Relaxed structures: TlCuHfSe3

In TlCuHfSe3, one Cu atom in 6 was replaced by Mg or Zn. All runs used one cell of 36 atoms, in which the atoms and the lattice relaxed.

TlCuHfSe3 (Cmcm), relaxed in r2SCAN:
{"group": "Cmcm", "cell": {"a": 3.849, "b": 14.687, "c": 10.15}, "sites": [["Cu", "4c", 0, 0.4626, 0.25], ["Hf", "4a", 0, 0, 0], ["Se", "4c", 0, 0.0646, 0.25], ["Se", "8f", 0, 0.3759, 0.0491], ["Tl", "4c", 0, 0.2514, 0.75]]}

TlCuHfSe3 (Cmcm), relaxed in HSE06:
{"group": "Cmcm", "cell": {"a": 3.858, "b": 14.8, "c": 10.156}, "sites": [["Cu", "4c", 0, 0.4628, 0.25], ["Hf", "4a", 0, 0, 0], ["Se", "4c", 0, 0.065, 0.25], ["Se", "8f", 0, 0.3769, 0.0475], ["Tl", "4c", 0, 0.2519, 0.75]]}

Mg substituting for Cu in TlCuHfSe3 (Cmcm), 1 in 6, relaxed in r2SCAN:
{"group": "Amm2", "cell": {"a": 10.233, "b": 11.566, "c": 14.733}, "sites": [["Cu", "2a", 0, 0, 0.796], ["Cu", "4d", 0, 0.1697, 0.2945], ["Cu", "4e", 0.5, 0.163, 0.3736], ["Hf", "4c", 0.2518, 0, 0.3358], ["Hf", "8f", 0.2409, 0.1731, 0.8309], ["Mg", "2b", 0.5, 0, 0.8713], ["Se", "2a", 0, 0, 0.3953], ["Se", "2b", 0.5, 0, 0.2695], ["Se", "4c", 0.1997, 0, 0.7099], ["Se", "4c", 0.2915, 0, 0.9563], ["Se", "4d", 0, 0.1673, 0.8986], ["Se", "4e", 0.5, 0.1723, 0.7688], ["Se", "8f", 0.1997, 0.1648, 0.2079], ["Se", "8f", 0.2986, 0.1668, 0.458], ["Tl", "2a", 0, 0, 0.0842], ["Tl", "2b", 0.5, 0, 0.5837], ["Tl", "4d", 0, 0.1629, 0.5819], ["Tl", "4e", 0.5, 0.1683, 0.0869]]}

Mg substituting for Cu in TlCuHfSe3 (Cmcm), 1 in 6, relaxed in PBEsol:
{"group": "Amm2", "cell": {"a": 10.067, "b": 11.377, "c": 14.43}, "sites": [["Cu", "2a", 0, 0, 0.7972], ["Cu", "4d", 0, 0.1693, 0.2953], ["Cu", "4e", 0.5, 0.1636, 0.373], ["Hf", "4c", 0.2517, 0, 0.3359], ["Hf", "8f", 0.2413, 0.1734, 0.8308], ["Mg", "2b", 0.5, 0, 0.8716], ["Se", "2a", 0, 0, 0.3989], ["Se", "2b", 0.5, 0, 0.2662], ["Se", "4c", 0.2, 0, 0.7066], ["Se", "4c", 0.2892, 0, 0.96], ["Se", "4d", 0, 0.1676, 0.9022], ["Se", "4e", 0.5, 0.1733, 0.7649], ["Se", "8f", 0.1999, 0.1642, 0.2044], ["Se", "8f", 0.2984, 0.1668, 0.4619], ["Tl", "2a", 0, 0, 0.0859], ["Tl", "2b", 0.5, 0, 0.5811], ["Tl", "4d", 0, 0.1632, 0.5852], ["Tl", "4e", 0.5, 0.1674, 0.0824]]}

Mg substituting for Cu in TlCuHfSe3 (Cmcm), 1 in 6, relaxed in HSE06:
{"group": "Amm2", "cell": {"a": 10.243, "b": 11.588, "c": 14.852}, "sites": [["Cu", "2a", 0, 0, 0.7959], ["Cu", "4d", 0, 0.1687, 0.2948], ["Cu", "4e", 0.5, 0.1644, 0.3731], ["Hf", "4c", 0.2514, 0, 0.3358], ["Hf", "8f", 0.2411, 0.1727, 0.831], ["Mg", "2b", 0.5, 0, 0.8705], ["Se", "2a", 0, 0, 0.3963], ["Se", "2b", 0.5, 0, 0.2697], ["Se", "4c", 0.2014, 0, 0.7108], ["Se", "4c", 0.2914, 0, 0.955], ["Se", "4d", 0, 0.1674, 0.8987], ["Se", "4e", 0.5, 0.1713, 0.7682], ["Se", "8f", 0.2013, 0.1647, 0.2091], ["Se", "8f", 0.2971, 0.1671, 0.457], ["Tl", "2a", 0, 0, 0.0855], ["Tl", "2b", 0.5, 0, 0.5818], ["Tl", "4d", 0, 0.1632, 0.5815], ["Tl", "4e", 0.5, 0.1681, 0.0881]]}

Zn substituting for Cu in TlCuHfSe3 (Cmcm), 1 in 6, relaxed in r2SCAN:
{"group": "Amm2", "cell": {"a": 10.193, "b": 11.525, "c": 14.758}, "sites": [["Cu", "2a", 0, 0, 0.7963], ["Cu", "4d", 0, 0.1705, 0.2954], ["Cu", "4e", 0.5, 0.1646, 0.3722], ["Hf", "4c", 0.2516, 0, 0.3355], ["Hf", "8f", 0.2428, 0.1715, 0.8314], ["Se", "2a", 0, 0, 0.3957], ["Se", "2b", 0.5, 0, 0.2689], ["Se", "4c", 0.1997, 0, 0.7098], ["Se", "4c", 0.2996, 0, 0.9558], ["Se", "4d", 0, 0.1663, 0.8995], ["Se", "4e", 0.5, 0.1685, 0.7693], ["Se", "8f", 0.1998, 0.1655, 0.2084], ["Se", "8f", 0.2991, 0.167, 0.4579], ["Tl", "2a", 0, 0, 0.0877], ["Tl", "2b", 0.5, 0, 0.5821], ["Tl", "4d", 0, 0.1634, 0.5818], ["Tl", "4e", 0.5, 0.1684, 0.0855], ["Zn", "2b", 0.5, 0, 0.8691]]}

Zn substituting for Cu in TlCuHfSe3 (Cmcm), 1 in 6, relaxed in PBEsol:
{"group": "Amm2", "cell": {"a": 10.025, "b": 11.333, "c": 14.466}, "sites": [["Cu", "2a", 0, 0, 0.7974], ["Cu", "4d", 0, 0.1699, 0.2962], ["Cu", "4e", 0.5, 0.1647, 0.3717], ["Hf", "4c", 0.2515, 0, 0.3355], ["Hf", "8f", 0.2433, 0.1715, 0.8315], ["Se", "2a", 0, 0, 0.3994], ["Se", "2b", 0.5, 0, 0.2655], ["Se", "4c", 0.1999, 0, 0.7065], ["Se", "4c", 0.2988, 0, 0.9592], ["Se", "4d", 0, 0.1665, 0.9031], ["Se", "4e", 0.5, 0.1696, 0.7656], ["Se", "8f", 0.2, 0.1652, 0.2049], ["Se", "8f", 0.2989, 0.167, 0.4616], ["Tl", "2a", 0, 0, 0.089], ["Tl", "2b", 0.5, 0, 0.5794], ["Tl", "4d", 0, 0.1638, 0.5851], ["Tl", "4e", 0.5, 0.168, 0.0819], ["Zn", "2b", 0.5, 0, 0.868]]}

Zn substituting for Cu in TlCuHfSe3 (Cmcm), 1 in 6, relaxed in HSE06:
{"group": "Amm2", "cell": {"a": 10.204, "b": 11.553, "c": 14.88}, "sites": [["Cu", "2a", 0, 0, 0.7962], ["Cu", "4d", 0, 0.1696, 0.2958], ["Cu", "4e", 0.5, 0.1654, 0.3719], ["Hf", "4c", 0.2513, 0, 0.3354], ["Hf", "8f", 0.2429, 0.1711, 0.8315], ["Se", "2a", 0, 0, 0.3966], ["Se", "2b", 0.5, 0, 0.269], ["Se", "4c", 0.2014, 0, 0.7108], ["Se", "4c", 0.2989, 0, 0.9545], ["Se", "4d", 0, 0.1663, 0.8996], ["Se", "4e", 0.5, 0.1682, 0.7687], ["Se", "8f", 0.2014, 0.1655, 0.2095], ["Se", "8f", 0.2976, 0.1673, 0.4568], ["Tl", "2a", 0, 0, 0.0898], ["Tl", "2b", 0.5, 0, 0.5799], ["Tl", "4d", 0, 0.1636, 0.5815], ["Tl", "4e", 0.5, 0.1684, 0.0862], ["Zn", "2b", 0.5, 0, 0.8682]]}
